Relaxed structures: Zn4SSeTe2

In Zn4SSeTe2, every Zn atom was replaced by Mg, Cd or Hg. Each began in the structure of Zn4SSeTe2, and the atoms and the lattice relaxed within its symmetry.

Zn4SSeTe2 (P3m1), relaxed in revPBE (VASP):
{"group": "P3m1", "cell": {"a": 4.207, "c": 13.775}, "sites": [["S", "1a", 0, 0, 0.4454], ["Se", "1c", "2/3", "1/3", 0.6759], ["Te", "1a", 0, 0, 0.929], ["Te", "1c", "2/3", "1/3", 0.1976], ["Zn", "1a", 0, 0, 0.2728], ["Zn", "1a", 0, 0, 0.733], ["Zn", "1c", "2/3", "1/3", 0.003], ["Zn", "1c", "2/3", "1/3", 0.4933]]}

Zn4SSeTe2 (P3m1), relaxed in PBE (CP2K):
{"group": "P3m1", "cell": {"a": 4.177, "c": 13.689}, "sites": [["S", "1a", 0, 0, 0.446], ["Se", "1c", "2/3", "1/3", 0.6756], ["Te", "1a", 0, 0, 0.9285], ["Te", "1c", "2/3", "1/3", 0.1978], ["Zn", "1a", 0, 0, 0.2736], ["Zn", "1a", 0, 0, 0.7323], ["Zn", "1c", "2/3", "1/3", 0.0031], ["Zn", "1c", "2/3", "1/3", 0.4931]]}

Mg4SSeTe2 (P3m1), relaxed in revPBE (VASP):
{"group": "P3m1", "cell": {"a": 4.415, "c": 14.286}, "sites": [["Mg", "1a", 0, 0, 0.2775], ["Mg", "1a", 0, 0, 0.7265], ["Mg", "1c", "2/3", "1/3", 0.0017], ["Mg", "1c", "2/3", "1/3", 0.492], ["S", "1a", 0, 0, 0.4503], ["Se", "1c", "2/3", "1/3", 0.6748], ["Te", "1a", 0, 0, 0.9261], ["Te", "1c", "2/3", "1/3", 0.2009]]}

Cd4SSeTe2 (P3m1), relaxed in revPBE (VASP):
{"group": "P3m1", "cell": {"a": 4.534, "c": 14.811}, "sites": [["Cd", "1a", 0, 0, 0.2719], ["Cd", "1a", 0, 0, 0.7328], ["Cd", "1c", "2/3", "1/3", 0.0027], ["Cd", "1c", "2/3", "1/3", 0.4932], ["S", "1a", 0, 0, 0.447], ["Se", "1c", "2/3", "1/3", 0.6766], ["Te", "1a", 0, 0, 0.9284], ["Te", "1c", "2/3", "1/3", 0.1973]]}

Hg4SSeTe2 (P3m1), relaxed in revPBE (VASP):
{"group": "P3m1", "cell": {"a": 4.577, "c": 14.979}, "sites": [["Hg", "1a", 0, 0, 0.2701], ["Hg", "1a", 0, 0, 0.7351], ["Hg", "1c", "2/3", "1/3", 0.0035], ["Hg", "1c", "2/3", "1/3", 0.4936], ["S", "1a", 0, 0, 0.4449], ["Se", "1c", "2/3", "1/3", 0.6771], ["Te", "1a", 0, 0, 0.9295], ["Te", "1c", "2/3", "1/3", 0.1962]]}

Hg4SSeTe2 (P3m1), relaxed in PBE (CP2K):
{"group": "P3m1", "cell": {"a": 4.539, "c": 14.889}, "sites": [["Hg", "1a", 0, 0, 0.2721], ["Hg", "1a", 0, 0, 0.7335], ["Hg", "1c", "2/3", "1/3", 0.0037], ["Hg", "1c", "2/3", "1/3", 0.4927], ["S", "1a", 0, 0, 0.4466], ["Se", "1c", "2/3", "1/3", 0.6765], ["Te", "1a", 0, 0, 0.9285], ["Te", "1c", "2/3", "1/3", 0.1965]]}
